Relaxed structures: Zr2N2O

Biaxial strain was applied to Zr2N2O in the (100) plane. Positive strain is tensile. Indices refer to the conventional cell of the ordered crystal (C2/m). The atoms and the rest of the lattice relaxed, so that the only stress is the imposed one.

Zr2N2O (C2/m), relaxed in r2SCAN (VASP):
{"group": "C2/m", "cell": {"a": 13.685, "b": 3.298, "c": 8.237, "beta": 100.35}, "sites": [["N", "4i", 0.0353, 0, 0.6567], ["N", "4i", 0.1259, 0.5, 0.2874], ["N", "4i", 0.1725, 0.5, 0.9662], ["O", "2a", 0, 0, 0], ["O", "4i", 0.2101, 0.5, 0.6192], ["Zr", "4i", 0.0314, 0.5, 0.8075], ["Zr", "4i", 0.1298, 0, 0.475], ["Zr", "4i", 0.1948, 0, 0.1314]]}

Zr2N2O (C2/m), +1% biaxial strain in the (100) plane, relaxed in r2SCAN (VASP):
{"group": "C2/m", "cell": {"a": 13.533, "b": 3.331, "c": 8.32, "beta": 100.42}, "sites": [["N", "4i", 0.0349, 0, 0.6567], ["N", "4i", 0.1268, 0.5, 0.2864], ["N", "4i", 0.1725, 0.5, 0.9667], ["O", "2a", 0, 0, 0], ["O", "4i", 0.2093, 0.5, 0.6177], ["Zr", "4i", 0.0316, 0.5, 0.8058], ["Zr", "4i", 0.1301, 0, 0.4743], ["Zr", "4i", 0.1936, 0, 0.1299]]}

Zr2N2O (C2/m), +1% biaxial strain in the (100) plane, relaxed in PBEsol (Quantum ESPRESSO):
{"group": "C2/m", "cell": {"a": 13.404, "b": 3.312, "c": 8.274, "beta": 100.39}, "sites": [["N", "4i", 0.0341, 0, 0.6561], ["N", "4i", 0.1275, 0.5, 0.2864], ["N", "4i", 0.1725, 0.5, 0.9671], ["O", "2a", 0, 0, 0], ["O", "4i", 0.209, 0.5, 0.6183], ["Zr", "4i", 0.0317, 0.5, 0.8057], ["Zr", "4i", 0.1301, 0, 0.4737], ["Zr", "4i", 0.1932, 0, 0.13]]}

Zr2N2O (C2/m), +2% biaxial strain in the (100) plane, relaxed in r2SCAN (VASP):
{"group": "C2/m", "cell": {"a": 13.374, "b": 3.363, "c": 8.402, "beta": 100.41}, "sites": [["N", "4i", 0.0344, 0, 0.6562], ["N", "4i", 0.1279, 0.5, 0.2842], ["N", "4i", 0.1725, 0.5, 0.966], ["O", "2a", 0, 0, 0], ["O", "4i", 0.2083, 0.5, 0.615], ["Zr", "4i", 0.0319, 0.5, 0.8033], ["Zr", "4i", 0.1308, 0, 0.4736], ["Zr", "4i", 0.1917, 0, 0.1274]]}

Zr2N2O (C2/m), +2% biaxial strain in the (100) plane, relaxed in PBEsol (Quantum ESPRESSO):
{"group": "C2/m", "cell": {"a": 13.249, "b": 3.345, "c": 8.355, "beta": 100.39}, "sites": [["N", "4i", 0.0339, 0, 0.6559], ["N", "4i", 0.1285, 0.5, 0.2847], ["N", "4i", 0.1725, 0.5, 0.9668], ["O", "2a", 0, 0, 0], ["O", "4i", 0.2081, 0.5, 0.616], ["Zr", "4i", 0.0321, 0.5, 0.8033], ["Zr", "4i", 0.1307, 0, 0.473], ["Zr", "4i", 0.1913, 0, 0.1276]]}

Zr2N2O (C2/m), +3% biaxial strain in the (100) plane, relaxed in r2SCAN (VASP):
{"group": "C2/m", "cell": {"a": 13.184, "b": 3.396, "c": 8.485, "beta": 99.95}, "sites": [["N", "4i", 0.0335, 0, 0.6549], ["N", "4i", 0.1294, 0.5, 0.2785], ["N", "4i", 0.1724, 0.5, 0.9615], ["O", "2a", 0, 0, 0], ["O", "4i", 0.2061, 0.5, 0.6081], ["Zr", "4i", 0.0326, 0.5, 0.7991], ["Zr", "4i", 0.1321, 0, 0.4727], ["Zr", "4i", 0.1872, 0, 0.1215]]}

Zr2N2O (C2/m), +3% biaxial strain in the (100) plane, relaxed in PBEsol (Quantum ESPRESSO):
{"group": "C2/m", "cell": {"a": 13.073, "b": 3.378, "c": 8.438, "beta": 100.08}, "sites": [["N", "4i", 0.0333, 0, 0.6548], ["N", "4i", 0.1298, 0.5, 0.2803], ["N", "4i", 0.1724, 0.5, 0.9637], ["O", "2a", 0, 0, 0], ["O", "4i", 0.2064, 0.5, 0.6105], ["Zr", "4i", 0.0329, 0.5, 0.7994], ["Zr", "4i", 0.1319, 0, 0.472], ["Zr", "4i", 0.1874, 0, 0.1227]]}

Zr2N2O (C2/m), +3% biaxial strain in the (100) plane, other dimensions held, relaxed in r2SCAN (VASP):
{"group": "C2/m", "cell": {"a": 13.699, "b": 3.396, "c": 8.484, "beta": 100.65}, "sites": [["N", "4i", 0.0352, 0, 0.6572], ["N", "4i", 0.1257, 0.5, 0.2856], ["N", "4i", 0.1728, 0.5, 0.9671], ["O", "2a", 0, 0, 0], ["O", "4i", 0.2097, 0.5, 0.6145], ["Zr", "4i", 0.0308, 0.5, 0.8033], ["Zr", "4i", 0.1306, 0, 0.4735], ["Zr", "4i", 0.1931, 0, 0.1268]]}

Zr2N2O (C2/m), +3% biaxial strain in the (100) plane, other dimensions held, relaxed in PBEsol (Quantum ESPRESSO):
{"group": "C2/m", "cell": {"a": 13.568, "b": 3.378, "c": 8.437, "beta": 100.61}, "sites": [["N", "4i", 0.0344, 0, 0.6566], ["N", "4i", 0.1265, 0.5, 0.2853], ["N", "4i", 0.1728, 0.5, 0.9672], ["O", "2a", 0, 0, 0], ["O", "4i", 0.2095, 0.5, 0.6148], ["Zr", "4i", 0.031, 0.5, 0.8033], ["Zr", "4i", 0.1305, 0, 0.4727], ["Zr", "4i", 0.1926, 0, 0.1269]]}
